Relaxed structures: SnSSe

In strained SnSSe, one Se atom in 9 was replaced by P, Br or Sb. All runs used one cell of 27 atoms, in which the atoms and the lattice normal to the strained plane relaxed.

SnSSe (P3m1), under +0.75% of biaxial strain in the (0001) plane, relaxed in PBE+D3(BJ) (VASP):
{"group": "P3m1", "cell": {"a": 3.782, "c": 5.845}, "sites": [["S", "1b", "1/3", "2/3", 0.7429], ["Se", "1a", 0, 0, 0.2654], ["Sn", "1c", "2/3", "1/3", 0.9917]]}

P substituting for Se in SnSSe (P3m1), under +0.75% of biaxial strain in the (0001) plane, 1 in 9, spin-polarized, relaxed in PBE+D3(BJ) (VASP):
{"group": "R3m", "cell": {"a": 11.346, "c": 17.062}, "sites": [["P", "3a", 0, 0, 0.7527], ["S", "9b", 0.2213, 0.4427, 0.2451], ["S", "9b", 0.2219, 0.4438, 0.5789], ["S", "9b", 0.2221, 0.111, 0.2453], ["Se", "3a", 0, 0, 0.09], ["Se", "3a", 0, 0, 0.4234], ["Se", "18c", 0.0021, 0.3338, 0.0909], ["Sn", "9b", 0.1094, 0.2188, 0.6668], ["Sn", "9b", 0.1108, 0.5554, 0.9968], ["Sn", "9b", 0.1111, 0.2222, 0.9965]]}

Br substituting for Se in SnSSe (P3m1), under +0.75% of biaxial strain in the (0001) plane, 1 in 9, relaxed in PBE+D3(BJ) (VASP):
{"group": "R3m", "cell": {"a": 11.346, "c": 17.9}, "sites": [["Br", "3a", 0, 0, 0.7591], ["S", "9b", 0.2157, 0.1079, 0.914], ["S", "9b", 0.2194, 0.1097, 0.5833], ["S", "9b", 0.2219, 0.4437, 0.9159], ["Se", "3a", 0, 0, 0.088], ["Se", "3a", 0, 0, 0.4213], ["Se", "18c", 0.0005, 0.3338, 0.4209], ["Sn", "9b", 0.1, 0.55, 0.3261], ["Sn", "9b", 0.1106, 0.2211, 0.3311], ["Sn", "9b", 0.111, 0.5555, 0.665]]}

Sb substituting for Se in SnSSe (P3m1), under +0.75% of biaxial strain in the (0001) plane, 1 in 9, spin-polarized, relaxed in PBE+D3(BJ) (VASP):
{"group": "R3m", "cell": {"a": 11.346, "c": 17.493}, "sites": [["S", "9b", 0.2204, 0.4407, 0.58], ["S", "9b", 0.2213, 0.4425, 0.2455], ["S", "9b", 0.2219, 0.111, 0.2459], ["Sb", "3a", 0, 0, 0.7795], ["Se", "3a", 0, 0, 0.0857], ["Se", "3a", 0, 0, 0.4201], ["Se", "18c", 0.0038, 0.3344, 0.0887], ["Sn", "9b", 0.1089, 0.5545, 0.6628], ["Sn", "9b", 0.1096, 0.2191, 0.6641], ["Sn", "9b", 0.1107, 0.5553, 0.9959]]}
